Tetragonal Ca2Ag3AuIn2 from first principles

This crystal was derived from CaAg2In (Fm-3m) by replacing 25% of the Ag by Au in an ordered pattern.

Method
The geometry is from r2SCAN (500 eV cutoff) under symmetry constraints. Values from the hybrid HSE06, PBEsol and the machine-learned potential MACE-MPA-0 follow a separate relaxation.

Computing times, on virtual CPUs of a shared AMD EPYC server
Method | k-points | One run
r2SCAN | 8×8×6 | 1.7 min on 1 CPU
PBEsol | 8×8×6 | 66 s on 1 CPU
HSE06 | 7×7×5 | 50 s on 8 CPUs
MACE-MPA-0 | n/a | under 1 s on 1 CPU
One run is the wall time to compute the 8-atom cell from scratch, at fixed geometry with those k-points, plus any analysis of its bands, orbitals and charges, which differs between methods.

HSE06 tends to make a metal's bands too wide and its moments too large, so a GGA is often nearer to measurement. The density of states is a broadened average over interpolated bands, and can be 20% or more from the value at the Fermi level itself.

Structure
The crystal is tetragonal (P-4m2). Its primitive cell in extended XYZ format, in Å:
8
Lattice="0 3.4934 -3.4934 0 3.4934 3.4934 7.0099 0 0" pbc="T T T"
Ca 0.039 0 0
Ca 3.466 3.493 0
Au 1.752 1.747 1.747
Ag 5.257 1.747 -1.747
Ag 5.257 1.747 1.747
Ag 1.752 1.747 -1.747
In 3.522 0 0
In 6.993 3.493 0

Stability
At 0 K, r2SCAN finds a vibration that is very soft or unstable. Its r2SCAN energy of mixing from CaAg2In and CaAu2In in the Fm-3m structure is −4 meV/atom.

Properties
Method | Formation energy (eV/atom) | Volume per atom (Å³) | Density of states within 0.4 eV of E_F (states/eV per atom)
r2SCAN | −0.402 | 21.39 | 0.39
HSE06 | −0.381 | 21.85 | 0.35
PBEsol | −0.387 | 20.70 | 0.40
MACE-MPA-0 | −0.391 | 22.04 | n/a

It has no band gap in r2SCAN. It has none in HSE06 either.